Relaxed structures: NbTaMo2

Biaxial strain was applied to NbTaMo2 in the (001) plane. Positive strain is tensile. The atoms and the rest of the lattice relaxed, so that the only stress is the imposed one.

NbTaMo2 (Fm-3m), -1% biaxial strain in the (001) plane, relaxed in PBEsol (Quantum ESPRESSO):
{"group": "I4/mmm", "cell": {"a": 4.47, "c": 6.436}, "sites": [["Mo", "4d", 0, 0.5, 0.25], ["Nb", "2b", 0, 0, 0.5], ["Ta", "2a", 0, 0, 0]]}

NbTaMo2 (Fm-3m), -2% biaxial strain in the (001) plane, relaxed in PBEsol (Quantum ESPRESSO):
{"group": "I4/mmm", "cell": {"a": 4.425, "c": 6.494}, "sites": [["Mo", "4d", 0, 0.5, 0.25], ["Nb", "2b", 0, 0, 0.5], ["Ta", "2a", 0, 0, 0]]}

NbTaMo2 (Fm-3m), -3% biaxial strain in the (001) plane, relaxed in PBEsol (Quantum ESPRESSO):
{"group": "I4/mmm", "cell": {"a": 4.379, "c": 6.556}, "sites": [["Mo", "4d", 0, 0.5, 0.25], ["Nb", "2b", 0, 0, 0.5], ["Ta", "2a", 0, 0, 0]]}

NbTaMo2 (Fm-3m), -3% biaxial strain in the (001) plane, other dimensions held, relaxed in PBEsol (Quantum ESPRESSO):
{"group": "I4/mmm", "cell": {"a": 4.379, "c": 6.385}, "sites": [["Mo", "4d", 0, 0.5, 0.25], ["Nb", "2b", 0, 0, 0.5], ["Ta", "2a", 0, 0, 0]]}
